Tetragonal La6In8ICl from first principles

This crystal was derived from La3In4Cl (I4/mcm; itself made from La3Ga4Cl by substitution) by replacing 50% of the Cl by I in an ordered pattern.

We optimised the atoms and lattice with plane-wave PBEsol in VASP, keeping the symmetry. We then ran r2SCAN+D4 (VASP) on the result. For comparison we relaxed it with the machine-learned potential MACE-MPA-0.

Computing times, on virtual CPUs of a shared server
Method | k-points | One run
PBEsol (VASP) | 5×5×5 | 3.4 min on 16 CPUs
r2SCAN+D4 (VASP) | 5×5×5 | 8.8 min on 16 CPUs
MACE-MPA-0 | n/a | under 1 s on 1 CPU
One run is the wall time to compute the 16-atom cell from scratch, at fixed geometry with those k-points, plus any analysis of its bands, orbitals and charges, which differs between methods.

The density of states is a broadened average over interpolated bands, and can be 20% or more from the value at the Fermi level itself. The formation energy's elemental references include the I2 molecule.

{"space_group": "I4/m (No. 87)", "abc_angstrom": [8.647, 8.647, 11.852], "angles": [90, 90, 90], "sites": [["I", "2a", 0, 0, 0], ["Cl", "2b", 0, 0, 0.5], ["In", "16i", 0.3537, 0.1441, 0.1885], ["La", "8h", 0.1649, 0.3472, 0], ["La", "4e", 0, 0, 0.2611]]}

At 0 K, MACE-MPA-0 finds no imaginary vibration at the zone centre. Its PBEsol energy of mixing from La3In4Cl and La3In4I in the I4/mcm structure is −9 meV/atom.

Property | PBEsol | MACE-MPA-0 | r2SCAN+D4
Formation energy (eV/atom) | −0.873 | −0.807 | n/a
Volume per atom (Å³) | 27.70 | 29.38 | n/a
Bulk modulus (GPa) | n/a | 52 | n/a
Density of states within 0.4 eV of E_F (states/eV per atom) | 0.47 | n/a | 0.38

It has no band gap in PBEsol, and the states at the Fermi level are mainly La d and In p.